Crystal record: Cs2BaCd2Te4 (C2/m)

The starting structure is a calculated one from the Alexandria database (agm004563143).

The geometry is from r2SCAN (VASP, 520 eV cutoff) under symmetry constraints. Single-point runs followed with the hybrid HSE06 (VASP). Values from PBEsol (GPAW) and the machine-learned potential PET-OMat-S follow a separate relaxation.

Computing times, on virtual CPUs of a shared Intel Xeon server
Method | k-points | One run
r2SCAN (VASP) | 5×3×5 | not given
r2SCAN (GPAW) | 5×3×5 | 7.7 min on 8 CPUs
PBEsol (GPAW) | 5×3×5 | 5.4 min on 2 CPUs
SCAN+rVV10 (VASP) | 5×3×5 | not given
HSE06 (VASP) | 3×2×3 | not given
HSE12 (VASP) | 3×2×3 | not given
PET-OMat-S | n/a | under 1 s on 1 CPU
One run is the wall time to compute the 9-atom cell from scratch, at fixed geometry with those k-points, plus any analysis of its bands, orbitals and charges, which differs between methods.

Spin-orbit coupling is left out of the properties listed below, though the crystal holds Te.

The crystal is monoclinic (C2/m). Its primitive cell in extended XYZ format, in Å:
9
Lattice="0 4.8038 0 -3.1577 0 8.6843 9.1887 -2.4019 -0.0211" pbc="T T T"
Cd 5.966 0 0.219
Cd 0.065 2.402 8.444
Te 3.285 0 1.465
Te 2.746 2.402 7.198
Te 7.975 0 2.146
Te -1.944 2.402 6.517
Cs 0.589 0 4.78
Cs 5.442 2.402 3.883
Ba 0 0 0

Cd has 4 Te at 2.78 to 2.96 Å.

Property | Method and value
Band gap (eV) | r2SCAN gives 1.86, HSE06 gives 2.24, PBEsol gives 1.42
Formation energy (eV/atom) | r2SCAN gives −1.217, PBEsol gives −0.979, PET-OMat-S gives −1.024
Volume per atom (Å³) | r2SCAN gives 42.56, PBEsol gives 40.09, PET-OMat-S gives 43.57
Bulk modulus (GPa) | PBEsol gives 17, PET-OMat-S gives 14
Harmonic-mean electron mass (m_e) | PBEsol gives 0.205
Shear modulus (GPa) | PBEsol gives 10, PET-OMat-S gives 8
Debye temperature from elasticity (K) | PBEsol gives 135, PET-OMat-S gives 122

In r2SCAN the gap is nearly direct; the valence edge is mainly Te p; the conduction edge is mainly Cd s and Te s.

At 0 K, PBEsol finds no imaginary vibration at the zone centre.